Computed properties of In6Te2SeS3 (Cm)

This crystal was modelled from In2SeS (R3m; itself made from InSe by substitution) by replacing 66.7% of the Se by Te in an ordered pattern.

We optimised the atoms and lattice with plane-wave PBE+D3(BJ) in our DFT code, keeping the symmetry. We then ran the hybrid HSE06@PBE (GPAW) on the result. For comparison we relaxed it with the machine-learned potential PET-MAD-S 1.6+D3(BJ).

Computing times, on virtual CPUs of a shared Intel Xeon (Granite Rapids) server
Method | k-points | One run
PBE+D3(BJ) (our DFT code) | 5×5×3 | 5.1 min on 1 CPU
r2SCAN+D4 (our DFT code) | 5×5×3 | 69 s on 2 CPUs
HSE06@PBE (GPAW) | 3×3×2 | not given
PET-MAD-S 1.6+D3(BJ) | n/a | under 1 s on 1 CPU
One run is the wall time to compute the 12-atom cell from scratch, at fixed geometry with those k-points, plus any analysis of its bands, orbitals and charges, which differs between methods.

Spin-orbit coupling is left out of the properties listed below, though the crystal holds Te. The formation energy's elemental references include the S8 molecule.

Method | Band gap (eV) | Formation energy (eV/atom) | Volume per atom (Å³) | Bulk modulus (GPa)
PBE+D3(BJ) | 0.28 | −0.442 | 29.75 | 27
HSE06@PBE | 0.75 | n/a | n/a | n/a
PET-MAD-S 1.6+D3(BJ) | n/a | −0.613 | 29.71 | 29

The PBE+D3(BJ) gap is so narrow that the bands may be crossed or inverted.

At 0 K, PBE+D3(BJ) finds no imaginary vibration at the zone centre.

The crystal is monoclinic (Cm). Its primitive cell in extended XYZ format, in Å:
12
Lattice="-6.0918 -3.5171 0.0087 6.0911 -3.5159 -0.0044 2.0216 1.1672 8.33" pbc="T T T"
S -2.023 -1.168 1.205
S 0.003 -4.689 1.155
S 2.032 -1.168 1.15
Se -0.009 -0.005 4.296
Te 2.019 -3.522 4.128
Te -2.041 -3.524 4.132
In -4.128 -2.383 5.63
In 4.111 -2.384 5.618
In -0.01 -2.281 5.623
In -0.011 -0.006 0.084
In 2.047 -3.523 0.081
In -2.028 -3.498 0.085